NiZnAl (Imma)

This crystal was modelled from NiZnGa (Imma) by replacing Ga by Al.

How was it computed?
Structure relaxed by r2SCAN in our DFT code. Relaxed separately: PBEsol (our DFT code) and the machine-learned potential PET-OMat-S.

Computing times, on virtual CPUs of a shared AMD EPYC server
Method | k-points | One run
r2SCAN (our DFT code) | 10×10×10 | 69 s on 1 CPU
r2SCAN (VASP) | 10×10×10 | not given
PBEsol (our DFT code) | 10×10×10 | 50 s on 1 CPU
r2SCAN (our DFT code, second run) | 10×10×10 | 51 s on 1 CPU
HSE06 (our DFT code) | 8×8×8 | 48 s on 6 CPUs
PET-OMat-S | n/a | under 1 s on 1 CPU
PBEsol+DMFT (w2dynamics) | 10×10×10 | not given
One run is the wall time to compute the 6-atom cell from scratch, at fixed geometry with those k-points, plus any analysis of its bands, orbitals and charges, which differs between methods. DMFT's k-points and times are for primitive cells, which can have fewer atoms, and one run covers its bands and all the iterations of its loop.

The properties listed below are for a state with no moment on Ni. The density of states is a broadened average over interpolated bands, and can be 20% or more from the value at the Fermi level itself.

Where are the atoms?
The crystal is orthorhombic (Imma). Its primitive cell in extended XYZ format, in Å:
6
Lattice="-2.5874 2.942 2.9003 2.5874 -2.942 2.9003 2.5874 2.942 -2.9003" pbc="T T T"
Ni 1.294 -1.471 1.45
Ni 1.294 1.471 -1.45
Zn 0 2.942 0
Zn 0 0 0
Al 2.587 0 0
Al 0 0 2.9

What does the calculation predict?
Property | Method and value
Formation energy (eV/atom) | r2SCAN gives −0.332, PBEsol gives −0.320, PET-OMat-S gives −0.331
Volume per atom (Å³) | r2SCAN gives 14.72, PBEsol gives 14.60, PET-OMat-S gives 15.08
Bulk modulus (GPa) | PBEsol gives 120, PET-OMat-S gives 110
Density of states at E_F (states/eV per atom) | r2SCAN gives 0.34, PBEsol gives 0.36
Shear modulus (GPa) | PBEsol gives 64, PET-OMat-S gives 64
Debye temperature from elasticity (K) | PBEsol gives 454, PET-OMat-S gives 454
Highest phonon at Γ (cm⁻¹) | PBEsol gives 385, PET-OMat-S gives 374

It has no band gap in r2SCAN. It has none in HSE06 either. Dynamical mean-field theory (PBEsol+DMFT in w2dynamics; U = 8.5 eV and J = 0.93 eV on Ni d) describes the paramagnet at 600 K. Such results depend on U and J. The paramagnet is a Fermi liquid. It has a mass enhancement of 1.1 and no large unscreened d moment.

What is known of its stability?
At 0 K, PBEsol finds no imaginary vibration at the zone centre.